Relaxed structures: Ba4Ni

One point defect at a time was put into Ba4Ni: Ni vacancy; Ba vacancy (13-fold site); H interstitial. The perfect cell has 30 atoms. Its lattice was held, and the atoms relaxed.

A neutral Ni vacancy in Ba4Ni (Fdd2), 30-atom cell, relaxed in r2SCAN:
29
Lattice="7.4651 -7.6077 0 7.4651 7.6077 0 -7.4651 0 13.7392" pbc="T T T"
Ba 9.133 -1.435 0.194
Ba 5.797 1.435 0.194
Ni 3.733 3.804 0.204
Ba 2.07 2.421 2.288
Ba 5.395 5.186 2.288
Ba 5.415 -2.361 2.421
Ba 9.515 2.361 2.421
Ni 7.465 0 2.463
Ba 5.731 -6.093 4.628
Ba 1.734 -1.515 4.628
Ba 9.139 -1.375 4.559
Ba 5.791 1.375 4.559
Ni 3.733 -3.804 4.678
Ba 2.088 -5.179 6.84
Ba 5.377 -2.428 6.84
Ba 2.133 2.422 7.06
Ba 5.332 5.186 7.06
Ba 1.771 -1.479 9.234
Ba -1.771 1.479 9.234
Ba 5.809 1.43 9.334
Ni 3.733 3.804 9.268
Ba 1.656 6.178 9.334
Ba -2.055 -2.393 11.389
Ba 2.055 2.393 11.389
Ni 7.465 0 11.614
Ba 2.054 -5.231 11.664
Ba 5.411 -2.377 11.664
Ba -5.787 -1.382 13.686
Ba 5.787 1.382 13.686

A neutral Ni vacancy in Ba4Ni (Fdd2), 30-atom cell, relaxed in PBEsol:
29
Lattice="7.1969 -7.463 0 7.1969 7.463 0 -7.1969 0 13.2143" pbc="T T T"
Ba 8.882 -1.333 0.159
Ba 5.511 1.333 0.159
Ni 3.598 3.731 0.168
Ba 1.923 2.463 2.219
Ba 5.274 5 2.219
Ba 5.294 -2.389 2.322
Ba 9.1 2.389 2.322
Ni 7.197 0 2.354
Ba 8.894 -1.257 4.413
Ba 5.5 1.257 4.413
Ba 5.464 -6.063 4.47
Ni 3.598 -3.731 4.501
Ba 1.733 -1.4 4.47
Ba 1.941 -4.997 6.61
Ba 5.256 -2.465 6.61
Ba 1.971 2.452 6.766
Ba 5.226 5.011 6.766
Ba 1.754 -1.323 8.874
Ba -1.754 1.323 8.874
Ni 3.598 3.731 8.901
Ba 5.509 1.322 8.956
Ba 1.687 6.141 8.956
Ba -1.907 -2.444 10.984
Ba 1.907 2.444 10.984
Ba 1.91 -5.059 11.181
Ba 5.287 -2.404 11.181
Ni 7.197 0 11.152
Ba -5.505 -1.269 13.197
Ba 5.505 1.269 13.197

A neutral Ba vacancy (13-fold site) in Ba4Ni (Fdd2), 30-atom cell, relaxed in r2SCAN:
29
Lattice="7.4651 -7.6077 0 7.4651 7.6077 0 -7.4651 0 13.7392" pbc="T T T"
Ba 1.592 -1.383 0.031
Ni 11.129 -3.74 0.223
Ba 9.045 -1.412 0.151
Ba 5.773 1.509 0.202
Ni 7.339 0.059 2.272
Ba 5.223 5.27 2.338
Ba 5.399 -2.367 2.432
Ba 2.034 2.561 2.363
Ba 9.564 2.237 2.479
Ba 5.925 1.293 4.504
Ba 5.855 -6.206 4.733
Ni 3.786 -3.866 4.726
Ba 1.66 -1.504 4.753
Ba 2.172 -5.345 6.791
Ba 5.503 -2.472 6.763
Ni 0.003 -0.009 7.008
Ba 2.13 2.347 7.021
Ba 5.342 5.245 7.028
Ba 1.669 -1.443 9.086
Ba -1.583 1.401 9.146
Ba 5.825 1.469 9.333
Ni 3.722 3.815 9.313
Ba 1.63 6.146 9.366
Ba -2.109 -2.378 11.42
Ba 2.093 2.409 11.428
Ba 2.081 -5.249 11.643
Ba 5.347 -2.318 11.645
Ni 7.467 0.002 11.617
Ba 5.831 1.427 13.706

A neutral Ba vacancy (13-fold site) in Ba4Ni (Fdd2), 30-atom cell, relaxed in PBEsol:
29
Lattice="7.1969 -7.463 0 7.1969 7.463 0 -7.1969 0 13.2143" pbc="T T T"
Ba 1.648 -1.244 0.037
Ba 8.835 -1.301 0.147
Ba 5.497 1.378 0.158
Ni 3.554 3.781 0.189
Ni 7.08 0.044 2.187
Ba 5.198 5.028 2.246
Ba 5.275 -2.405 2.319
Ba 1.905 2.59 2.293
Ba 9.116 2.303 2.377
Ba 5.608 1.169 4.372
Ba 5.522 -6.174 4.539
Ni 3.634 -3.773 4.535
Ba 1.678 -1.368 4.553
Ba 1.977 -5.095 6.569
Ba 5.346 -2.513 6.555
Ni -0.004 -0.001 6.727
Ba 1.958 2.39 6.743
Ba 5.245 5.06 6.744
Ba 1.689 -1.289 8.779
Ba -1.616 1.279 8.823
Ni 3.592 3.748 8.942
Ba 5.524 1.357 8.968
Ba 1.669 6.125 8.962
Ba -1.936 -2.439 11.01
Ba 1.939 2.484 11.024
Ni 7.212 0.005 11.147
Ba 1.93 -5.056 11.174
Ba 5.256 -2.365 11.18
Ba 5.551 1.291 13.212

A neutral H interstitial in Ba4Ni (Fdd2), 30-atom cell, relaxed in r2SCAN:
31
Lattice="7.4651 -7.6077 0 7.4651 7.6077 0 -7.4651 0 13.7392" pbc="T T T"
Ni 3.733 3.804 0.099
Ba 9.101 -1.448 0.172
Ba 5.829 1.448 0.172
Ba 2.096 2.403 2.218
Ba 5.369 5.205 2.218
Ba 5.367 -2.349 2.502
Ni 7.465 0 2.478
Ba 9.564 2.349 2.502
Ba 9.098 -1.403 4.58
Ba 5.832 1.403 4.58
Ba 5.839 -6.156 4.758
Ni 3.733 -3.804 4.824
Ba 1.627 -1.452 4.758
Ba 2.175 -5.144 6.98
Ba 5.29 -2.464 6.98
Ni 0 0 7.056
Ba 2.09 2.335 7.054
Ba 5.375 5.273 7.054
H 3.733 -3.804 9.106
Ba 1.675 -1.463 9.124
Ba -1.675 1.463 9.124
Ba 5.841 1.464 9.323
Ni 3.733 3.804 9.336
Ba 1.624 6.144 9.323
Ba -2.077 -2.376 11.407
Ba 2.077 2.376 11.407
Ba 2.146 -5.208 11.53
Ba 5.319 -2.4 11.53
Ni 7.465 0 11.572
Ba -5.831 -1.396 13.66
Ba 5.831 1.396 13.66

A neutral H interstitial in Ba4Ni (Fdd2), 30-atom cell, relaxed in PBEsol:
31
Lattice="7.1969 -7.463 0 7.1969 7.463 0 -7.1969 0 13.2143" pbc="T T T"
Ni 3.598 3.731 0.096
Ba 8.855 -1.348 0.152
Ba 5.539 1.348 0.152
Ba 1.939 2.448 2.17
Ba 5.258 5.015 2.17
Ba 5.25 -2.38 2.375
Ni 7.197 0 2.363
Ba 9.143 2.38 2.375
Ba 8.852 -1.288 4.424
Ba 5.541 1.288 4.424
Ba 5.548 -6.111 4.557
Ni 3.598 -3.731 4.594
Ba 1.649 -1.352 4.557
Ba 2.011 -4.963 6.72
Ba 5.186 -2.5 6.72
Ni 0 0 6.768
Ba 1.939 2.364 6.763
Ba 5.258 5.099 6.763
H 3.598 -3.731 8.784
Ba 1.696 -1.352 8.806
Ba -1.696 1.352 8.806
Ba 5.552 1.362 8.95
Ba 1.645 6.101 8.95
Ni 3.598 3.731 8.958
Ba -1.927 -2.429 11.005
Ba 1.927 2.429 11.005
Ba 1.992 -5.039 11.075
Ba 5.205 -2.424 11.075
Ni 7.197 0 11.117
Ba -5.541 -1.275 13.173
Ba 5.541 1.275 13.173
